Relaxed structures: Sc3In2Al2N7

The amount of O in Sc3In2Al2N7 was varied, by putting it in place of one N atom (site 7 of 7) in cells of 56 and 14 atoms. In each cell the atoms and the lattice relaxed.

Sc3In2Al2N7 (R3m), relaxed in r2SCAN:
{"group": "R3m", "cell": {"a": 3.132, "c": 53.585}, "sites": [["Al", "3a", 0, 0, 0.145], ["Al", "3a", 0, 0, 0.2845], ["In", "3a", 0, 0, 0.4311], ["In", "3a", 0, 0, 0.7129], ["N", "3a", 0, 0, 0.0721], ["N", "3a", 0, 0, 0.2148], ["N", "3a", 0, 0, 0.3537], ["N", "3a", 0, 0, 0.4994], ["N", "3a", 0, 0, 0.6389], ["N", "3a", 0, 0, 0.7912], ["N", "3a", 0, 0, 0.9303], ["Sc", "3a", 0, 0, 0.5725], ["Sc", "3a", 0, 0, 0.857], ["Sc", "3a", 0, 0, 0.9966]]}

Sc3In2Al2N7 (R3m), relaxed in r2SCAN+SOC:
{"group": "R3m", "cell": {"a": 3.132, "c": 53.584}, "sites": [["Al", "3a", 0, 0, 0.145], ["Al", "3a", 0, 0, 0.2845], ["In", "3a", 0, 0, 0.4311], ["In", "3a", 0, 0, 0.7129], ["N", "3a", 0, 0, 0.0721], ["N", "3a", 0, 0, 0.2148], ["N", "3a", 0, 0, 0.3537], ["N", "3a", 0, 0, 0.4994], ["N", "3a", 0, 0, 0.6389], ["N", "3a", 0, 0, 0.7912], ["N", "3a", 0, 0, 0.9303], ["Sc", "3a", 0, 0, 0.5725], ["Sc", "3a", 0, 0, 0.857], ["Sc", "3a", 0, 0, 0.9966]]}

O substituting for N (site 7 of 7) in Sc3In2Al2N7 (R3m), 3.57% O, relaxed in r2SCAN:
{"group": "R3m", "cell": {"a": 6.257, "c": 53.693}, "sites": [["Al", "3a", 0, 0, 0.716], ["Al", "3a", 0, 0, 0.8545], ["Al", "9b", 0.0017, 0.5008, 0.7162], ["Al", "9b", 0.1675, 0.335, 0.1878], ["In", "3a", 0, 0, 0.2872], ["In", "3a", 0, 0, 0.5686], ["In", "9b", 0.1669, 0.3338, 0.9017], ["In", "9b", 0.1698, 0.3396, 0.6197], ["N", "3a", 0, 0, 0.069], ["N", "3a", 0, 0, 0.2096], ["N", "3a", 0, 0, 0.3604], ["N", "3a", 0, 0, 0.5011], ["N", "3a", 0, 0, 0.7852], ["N", "3a", 0, 0, 0.9273], ["N", "9b", 0.0001, 0.5, 0.7852], ["N", "9b", 0.0004, 0.5002, 0.069], ["N", "9b", 0.0007, 0.5003, 0.646], ["N", "9b", 0.0007, 0.5004, 0.2092], ["N", "9b", 0.0011, 0.5005, 0.3605], ["N", "9b", 0.1668, 0.3336, 0.8345], ["N", "9b", 0.168, 0.336, 0.262], ["O", "3a", 0, 0, 0.6472], ["Sc", "3a", 0, 0, 0.0037], ["Sc", "3a", 0, 0, 0.1427], ["Sc", "3a", 0, 0, 0.4278], ["Sc", "9b", 0, 0.5, 0.1427], ["Sc", "9b", 0.0003, 0.5001, 0.4279], ["Sc", "9b", 0.0038, 0.5019, 0.0043]]}

O substituting for N (site 7 of 7) in Sc3In2Al2N7 (R3m), 3.57% O, relaxed in PBEsol:
{"group": "R3m", "cell": {"a": 6.24, "c": 53.478}, "sites": [["Al", "3a", 0, 0, 0.2161], ["Al", "3a", 0, 0, 0.3542], ["Al", "9b", 0.0015, 0.5008, 0.2163], ["Al", "9b", 0.1675, 0.3349, 0.6875], ["In", "3a", 0, 0, 0.0685], ["In", "3a", 0, 0, 0.7874], ["In", "9b", 0.1669, 0.3338, 0.4016], ["In", "9b", 0.1699, 0.3398, 0.1199], ["N", "3a", 0, 0, 0.0007], ["N", "3a", 0, 0, 0.2851], ["N", "3a", 0, 0, 0.4272], ["N", "3a", 0, 0, 0.5692], ["N", "3a", 0, 0, 0.7093], ["N", "3a", 0, 0, 0.8605], ["N", "9b", 0.0001, 0.5, 0.2851], ["N", "9b", 0.0003, 0.5002, 0.5692], ["N", "9b", 0.0006, 0.5003, 0.1463], ["N", "9b", 0.0007, 0.5004, 0.709], ["N", "9b", 0.001, 0.5005, 0.8606], ["N", "9b", 0.1668, 0.3337, 0.3342], ["N", "9b", 0.168, 0.3361, 0.7621], ["O", "3a", 0, 0, 0.1477], ["Sc", "3a", 0, 0, 0.5039], ["Sc", "3a", 0, 0, 0.6426], ["Sc", "3a", 0, 0, 0.9278], ["Sc", "9b", 0, 0.5, 0.6425], ["Sc", "9b", 0.0002, 0.5001, 0.9279], ["Sc", "9b", 0.0036, 0.5018, 0.5045]]}

O substituting for N (site 7 of 7) in Sc3In2Al2N7 (R3m), 3.57% O, relaxed in r2SCAN+SOC:
{"group": "R3m", "cell": {"a": 6.257, "c": 53.689}, "sites": [["Al", "3a", 0, 0, 0.6455], ["Al", "3a", 0, 0, 0.784], ["Al", "9b", 0.0016, 0.5008, 0.6455], ["Al", "9b", 0.1675, 0.335, 0.1171], ["In", "3a", 0, 0, 0.2128], ["In", "3a", 0, 0, 0.9314], ["In", "9b", 0.0004, 0.5002, 0.9317], ["In", "9b", 0.0063, 0.5032, 0.2136], ["N", "3a", 0, 0, 0.1396], ["N", "3a", 0, 0, 0.2904], ["N", "3a", 0, 0, 0.431], ["N", "3a", 0, 0, 0.5728], ["N", "3a", 0, 0, 0.7148], ["N", "3a", 0, 0, 0.9989], ["N", "9b", 0.0003, 0.5001, 0.9988], ["N", "9b", 0.0027, 0.5014, 0.5713], ["N", "9b", 0.1667, 0.3334, 0.0482], ["N", "9b", 0.1668, 0.3337, 0.7643], ["N", "9b", 0.167, 0.334, 0.1874], ["N", "9b", 0.167, 0.3341, 0.6241], ["N", "9b", 0.1672, 0.3344, 0.4728], ["O", "3a", 0, 0, 0.8528], ["Sc", "3a", 0, 0, 0.0722], ["Sc", "3a", 0, 0, 0.3573], ["Sc", "3a", 0, 0, 0.4963], ["Sc", "9b", 0.1667, 0.3334, 0.6907], ["Sc", "9b", 0.1668, 0.3336, 0.4055], ["Sc", "9b", 0.1685, 0.3371, 0.829]]}

O substituting for N (site 7 of 7) in Sc3In2Al2N7 (R3m), 3.57% O, relaxed in HSE06:
{"group": "R3m", "cell": {"a": 6.242, "c": 53.522}, "sites": [["Al", "3a", 0, 0, 0.1455], ["Al", "3a", 0, 0, 0.284], ["Al", "9b", 0.0016, 0.5008, 0.1455], ["Al", "9b", 0.1674, 0.3349, 0.6171], ["In", "3a", 0, 0, 0.4314], ["In", "3a", 0, 0, 0.7129], ["In", "9b", 0.0004, 0.5002, 0.4317], ["In", "9b", 0.0067, 0.5033, 0.7137], ["N", "3a", 0, 0, 0.0727], ["N", "3a", 0, 0, 0.2148], ["N", "3a", 0, 0, 0.4989], ["N", "3a", 0, 0, 0.6397], ["N", "3a", 0, 0, 0.7903], ["N", "3a", 0, 0, 0.931], ["N", "9b", 0.0004, 0.5002, 0.4988], ["N", "9b", 0.0028, 0.5014, 0.0713], ["N", "9b", 0.1667, 0.3334, 0.5482], ["N", "9b", 0.1669, 0.3339, 0.2642], ["N", "9b", 0.167, 0.334, 0.1239], ["N", "9b", 0.1671, 0.3341, 0.6874], ["N", "9b", 0.1673, 0.3345, 0.973], ["O", "3a", 0, 0, 0.3527], ["Sc", "3a", 0, 0, 0.5722], ["Sc", "3a", 0, 0, 0.8573], ["Sc", "3a", 0, 0, 0.9963], ["Sc", "9b", 0.1667, 0.3335, 0.9055], ["Sc", "9b", 0.1668, 0.3335, 0.1907], ["Sc", "9b", 0.1685, 0.337, 0.329]]}

O substituting for N (site 7 of 7) in Sc3In2Al2N7 (R3m), 14.3% O, relaxed in r2SCAN:
14
Lattice="1.5595 2.7012 0 -1.5595 2.7012 0 0 -1.8008 18.6514" pbc="T T T"
O 0 1.801 0.606
In 0 3.602 2.919
N 0 0 4.322
In 0 1.801 5.749
N 0 3.602 7.131
Al 0 0 8.29
N 0 1.801 9.36
Sc 0 3.602 10.721
N 0 0 11.986
Sc 0 1.801 13.345
N 0 3.602 14.602
Al 0 0 15.778
N 0 1.801 16.853
Sc 0 3.602 18.224

O substituting for N (site 7 of 7) in Sc3In2Al2N7 (R3m), 14.3% O, relaxed in PBEsol:
14
Lattice="1.5557 2.6945 0 -1.5557 2.6945 0 0 -1.7963 18.5059" pbc="T T T"
O 0 1.796 0.627
In 0 3.593 2.854
N 0 0 4.259
In 0 1.796 5.681
N 0 3.593 7.077
Al 0 0 8.221
N 0 1.796 9.301
Sc 0 3.593 10.638
N 0 0 11.903
Sc 0 1.796 13.241
N 0 3.593 14.496
Al 0 0 15.658
N 0 1.796 16.745
Sc 0 3.593 18.092

O substituting for N (site 7 of 7) in Sc3In2Al2N7 (R3m), 14.3% O, relaxed in r2SCAN+SOC:
14
Lattice="1.5594 2.701 0 -1.5594 2.701 0 0 -1.8007 18.6539" pbc="T T T"
O 0 1.801 0.605
In 0 3.601 2.922
N 0 0 4.323
In 0 1.801 5.75
N 0 3.601 7.132
Al 0 0 8.292
N 0 1.801 9.361
Sc 0 3.601 10.722
N 0 0 11.987
Sc 0 1.801 13.347
N 0 3.601 14.603
Al 0 0 15.78
N 0 1.801 16.854
Sc 0 3.601 18.227

O substituting for N (site 7 of 7) in Sc3In2Al2N7 (R3m), 14.3% O, relaxed in HSE06:
14
Lattice="1.557 2.6968 0 -1.557 2.6968 0 0 -1.7979 18.6222" pbc="T T T"
O 0 1.798 0.591
In 0 3.596 2.933
N 0 0 4.317
In 0 1.798 5.752
N 0 3.596 7.117
Al 0 0 8.283
N 0 1.798 9.347
Sc 0 3.596 10.708
N 0 0 11.962
Sc 0 1.798 13.325
N 0 3.596 14.567
Al 0 0 15.752
N 0 1.798 16.82
Sc 0 3.596 18.191
